Relaxed structures: Fe2CoPd

Films of Fe2CoPd with (001) faces were cut to different thicknesses. Each has the bulk's composition, and bare surfaces. Indices refer to the conventional cell of the ordered crystal (Cmcm). The in-plane lattice was held at the bulk's, and all atoms relaxed.

The (001) surface of Fe2CoPd (Cmcm), 4.0 Å film, spin-polarized, relaxed in PBEsol (GPAW):
8
Lattice="5.0752 0.0031 0 -1.7837 4.7514 0 0 0 15.0179" pbc="T T F"
Fe 1.63 0.541 6.46
Pd 0.815 2.952 6.517
Fe 3.359 3.038 6.46
Co 4.199 0.61 6.673
Co -0.907 4.145 8.345
Pd 2.477 1.802 8.501
Fe -0.067 1.717 8.557
Fe 1.661 4.213 8.557

The (001) surface of Fe2CoPd (Cmcm), 6.1 Å film, spin-polarized, relaxed in PBEsol (GPAW):
12
Lattice="5.0752 0.0031 0 -1.7837 4.7514 0 0 0 17.0358" pbc="T T F"
Fe 1.587 0.554 6.44
Fe 3.332 3.074 6.44
Pd 0.782 2.975 6.481
Co 4.162 0.635 6.627
Fe -0.136 1.765 8.518
Pd 2.401 1.855 8.518
Co -0.96 4.181 8.518
Fe 1.591 4.261 8.518
Co 4.162 0.635 10.409
Fe 1.587 0.554 10.595
Pd 0.782 2.975 10.554
Fe 3.332 3.074 10.595

The (001) surface of Fe2CoPd (Cmcm), 8.1 Å film, spin-polarized, relaxed in PBEsol (GPAW):
16
Lattice="5.0752 0.0031 0 -1.7837 4.7514 0 0 0 19.0537" pbc="T T F"
Fe 1.825 0.395 6.406
Fe 3.564 2.907 6.406
Pd 1.009 2.818 6.532
Co 4.427 0.452 6.618
Pd 2.669 1.669 8.435
Co -0.676 3.985 8.414
Fe 0.115 1.536 8.564
Fe 1.895 4.106 8.564
Fe 1.397 0.649 10.49
Fe 3.176 3.219 10.49
Co 3.968 0.77 10.64
Pd 0.623 3.086 10.619
Co -1.136 4.303 12.436
Pd 2.282 1.937 12.521
Fe -0.273 1.848 12.647
Fe 1.466 4.36 12.647
